Relaxed structures: Ca2PtZn

Films of Ca2PtZn with (010) faces were cut to different thicknesses. Each has the bulk's composition, and bare surfaces. Indices refer to the conventional cell of the ordered crystal (Amm2). The in-plane lattice was held at the bulk's, and all atoms relaxed.

The (010) surface of Ca2PtZn (Amm2), 4.2 Å film, relaxed in PBE (VASP):
8
Lattice="10.8075 0 0 0 4.3515 0 0 0 15.0996" pbc="T T F"
Ca 7.019 2.176 6.003
Ca 3.432 0 6.605
Zn 10.459 2.176 6.692
Pt 0.706 0 7.482
Pt 6.109 0 7.617
Zn 5.055 2.176 8.408
Ca 8.835 0 8.495
Ca 1.616 2.176 9.097

The (010) surface of Ca2PtZn (Amm2), 6.3 Å film, relaxed in PBE (VASP):
12
Lattice="10.8075 0 0 0 4.3515 0 0 0 17.1992" pbc="T T F"
Zn 10.31 2.176 6.171
Ca 3.6 0 6.579
Pt 0.714 0 6.669
Ca 7.02 2.176 6.75
Pt 6.117 0 8.6
Ca 9.404 0 8.6
Ca 1.425 2.176 8.6
Zn 4.611 2.176 8.6
Ca 7.02 2.176 10.449
Pt 0.714 0 10.53
Ca 3.6 0 10.62
Zn 10.31 2.176 11.028

The (010) surface of Ca2PtZn (Amm2), 8.4 Å film, relaxed in PBE (VASP):
16
Lattice="10.8075 0 0 0 4.3515 0 0 0 19.2988" pbc="T T F"
Zn 10.375 2.176 6.409
Ca 3.571 0 6.487
Ca 7.04 2.176 6.538
Pt 0.752 0 6.936
Pt 6.067 0 8.245
Zn 4.646 2.176 8.396
Ca 9.293 0 8.648
Ca 1.488 2.176 8.834
Ca 6.891 2.176 10.465
Ca 3.889 0 10.65
Zn 10.05 2.176 10.903
Pt 0.663 0 11.053
Pt 6.155 0 12.362
Ca 8.974 0 12.811
Ca 1.636 2.176 12.761
Zn 4.971 2.176 12.89
